Relaxed structures: GeSi3O8

One point defect at a time was put into GeSi3O8: Si vacancy (site 1 of 2); Si vacancy (site 2 of 2). The perfect cell has 24 atoms. Its lattice was held, and the atoms relaxed.

A neutral Si vacancy (site 1 of 2) in GeSi3O8 (C2), 24-atom cell, spin-polarized, relaxed in PBEsol (Quantum ESPRESSO):
{"group": "C2", "cell": {"a": 15.647, "b": 7.09, "c": 7.096, "beta": 116.7}, "sites": [["Ge", "4c", 0.2473, 0.461, 0.7402], ["O", "4c", 0.0001, 0.6988, 0.1597], ["O", "4c", 0.0498, 0.1641, 0.7078], ["O", "4c", 0.0682, 0.4337, 0.0047], ["O", "4c", 0.0834, 0.9018, 0.4882], ["O", "4c", 0.142, 0.5418, 0.5272], ["O", "4c", 0.1604, 0.1221, 0.1285], ["O", "4c", 0.2004, 0.778, 0.335], ["O", "4c", 0.2125, 0.3632, 0.9202], ["Si", "2b", 0, 0.0315, 0.5], ["Si", "4c", 0.1075, 0.7253, 0.3702], ["Si", "4c", 0.1199, 0.2661, 0.9274]]}
